Relaxed structures: ScPd5Si

One point defect at a time was put into ScPd5Si: Sc vacancy; Pd vacancy (12-fold site); Sc interstitial. The perfect cell has 28 atoms. Its lattice was held, and the atoms relaxed.

A neutral Sc vacancy in ScPd5Si (P4/mmm), 28-atom cell, relaxed in r2SCAN:
{"group": "I4/mmm", "cell": {"a": 7.897, "c": 13.878}, "sites": [["Pd", "8h", 0.2461, 0.2461, 0], ["Pd", "16n", 0, 0.2468, 0.1474], ["Pd", "16n", 0, 0.2507, 0.3533], ["Sc", "2b", 0, 0, 0.5], ["Sc", "4c", 0, 0.5, 0], ["Si", "8f", 0.25, 0.25, 0.25]]}

A neutral Sc vacancy in ScPd5Si (P4/mmm), 28-atom cell, relaxed in PBEsol:
{"group": "I4/mmm", "cell": {"a": 7.852, "c": 13.768}, "sites": [["Pd", "8h", 0.2464, 0.2464, 0], ["Pd", "16n", 0, 0.2463, 0.1466], ["Pd", "16n", 0, 0.2509, 0.3535], ["Sc", "2b", 0, 0, 0.5], ["Sc", "4c", 0, 0.5, 0], ["Si", "8f", 0.25, 0.25, 0.25]]}

A neutral Pd vacancy (12-fold site) in ScPd5Si (P4/mmm), 28-atom cell, relaxed in r2SCAN:
{"group": "I4/mmm", "cell": {"a": 7.897, "c": 13.878}, "sites": [["Pd", "2b", 0, 0, 0.5], ["Pd", "4c", 0, 0.5, 0], ["Pd", "16n", 0, 0.2488, 0.1471], ["Pd", "16n", 0, 0.2505, 0.3536], ["Sc", "8h", 0.2464, 0.2464, 0], ["Si", "4d", 0, 0.5, 0.25], ["Si", "4e", 0, 0, 0.2504]]}

A neutral Pd vacancy (12-fold site) in ScPd5Si (P4/mmm), 28-atom cell, relaxed in PBEsol:
{"group": "I4/mmm", "cell": {"a": 7.852, "c": 13.768}, "sites": [["Pd", "2a", 0, 0, 0], ["Pd", "4c", 0, 0.5, 0], ["Pd", "16n", 0, 0.249, 0.3531], ["Pd", "16n", 0, 0.2504, 0.1458], ["Sc", "8h", 0.2461, 0.2461, 0.5], ["Si", "4d", 0, 0.5, 0.25], ["Si", "4e", 0, 0, 0.2494]]}

A neutral Sc interstitial in ScPd5Si (P4/mmm), 28-atom cell, relaxed in r2SCAN:
{"group": "I4/mmm", "cell": {"a": 7.897, "c": 13.878}, "sites": [["Pd", "8f", 0.25, 0.25, 0.25], ["Pd", "16n", 0, 0.2479, 0.3952], ["Pd", "16n", 0, 0.2616, 0.1071], ["Sc", "2a", 0, 0, 0], ["Sc", "4d", 0, 0.5, 0.25], ["Sc", "4e", 0, 0, 0.2513], ["Si", "8h", 0.2434, 0.2434, 0.5]]}

A neutral Sc interstitial in ScPd5Si (P4/mmm), 28-atom cell, relaxed in PBEsol:
{"group": "I4/mmm", "cell": {"a": 7.852, "c": 13.768}, "sites": [["Pd", "8f", 0.25, 0.25, 0.25], ["Pd", "16n", 0, 0.2478, 0.3947], ["Pd", "16n", 0, 0.2616, 0.1074], ["Sc", "2a", 0, 0, 0], ["Sc", "4d", 0, 0.5, 0.25], ["Sc", "4e", 0, 0, 0.251], ["Si", "8h", 0.2435, 0.2435, 0.5]]}
